Crystal record: Mn2CuGa (F-43m)

This crystal was built from Mn2CoIn (F-43m) by replacing Co by Cu, then replacing In by Ga.

Method
VASP relaxed the cell in PBEsol, with PBE PAW potentials (Mn_pv, Cu, Ga_d), a 500 eV cutoff, Gaussian smearing of 0.1 eV. That geometry also served for MVS (VASP). A copy was also relaxed with the machine-learned potential PET-OMat-S and r2SCAN (GPAW).

Computing times, on virtual CPUs of a shared AMD EPYC server
Method | k-points | One run
PBEsol (VASP) | 10×10×10 | not given
r2SCAN (GPAW) | 10×10×10 | 2.4 min on 6 CPUs
MVS (VASP) | 10×10×10 | not given
RPA@PBEsol (VASP) | n/a | not given
PET-OMat-S | n/a | under 1 s on 1 CPU
PBEsol+DMFT (w2dynamics) | 18×18×18 | not given
One run is the wall time to compute the 4-atom cell from scratch, at fixed geometry with those k-points, plus any analysis of its bands, orbitals and charges, which differs between methods. The RPA's time for a cell covers about twenty starts of its program, on the primitive cell and several k-meshes, which count as one run. DMFT's k-points and times are for primitive cells, which can have fewer atoms, and one run covers its bands and all the iterations of its loop.

The formation energy's elemental references include antiferromagnetic fcc Mn. The Fermi velocity is from interpolated bands, which at times puts it 10 to 20% too low. MVS is the meta-GGA “made very simple”, a forerunner of SCAN. The density of states is a broadened average over interpolated bands, and can be 20% or more from the value at the Fermi level itself. The spins were started antiparallel, and another order may lie lower.

Structure
data_Mn2CuGa
_symmetry_space_group_name_H-M 'F-43m'
_symmetry_Int_Tables_number 216
_cell_length_a 5.801
_cell_length_b 5.801
_cell_length_c 5.801
_cell_angle_alpha 90
_cell_angle_beta 90
_cell_angle_gamma 90
loop_
_atom_site_label
_atom_site_fract_x
_atom_site_fract_y
_atom_site_fract_z
Mn1 0 0 0
Mn2 0.25 0.25 0.25
Cu1 0 0 0.5
Ga1 0.25 0.25 0.75

Properties
Property | PBEsol | PET-OMat-S | r2SCAN | MVS
Formation energy (eV/atom) | −0.028 | 0.019 | −0.156 | n/a
Spin moment per atom (μB) | 0.08 | n/a | 0.06 | 0.07
Volume per atom (Å³) | 12.20 | 12.76 | 13.55 | n/a
Density of states at E_F (states/eV per atom) | 0.51 | n/a | 0.45 | 0.43
Mean Fermi velocity (10⁵ m/s) | 2.3 | n/a | 4.4 | 3.7

It has no band gap in PBEsol, and the states at the Fermi level are mainly Mn d. Dynamical mean-field theory (PBEsol+DMFT in w2dynamics; U = 6 eV and J = 0.76 eV on Mn d) describes the paramagnet at 600 K. Such results depend on U and J. The paramagnet is a bad metal, in which d electrons of Mn scatter too strongly to form quasiparticles, so it has no mass enhancement. It has unscreened d moments of up to 2.8 μB.

Stability
At 0 K, PET-OMat-S finds almost no stiffness against one strain. The RPA's numerical error is about 5 meV per atom in a crystal with a clear gap and 15 in one without (40 in a magnetic metal), or at times three times that, so it doesn't resolve smaller differences. Its formation energies count from magnetic elements whose own energies can be 0.1 to 0.2 eV per atom off. In RPA@PBEsol (VASP), at the PBEsol geometry and so with some strain energy, this crystal's formation energy from the elements is −0.119 eV/atom.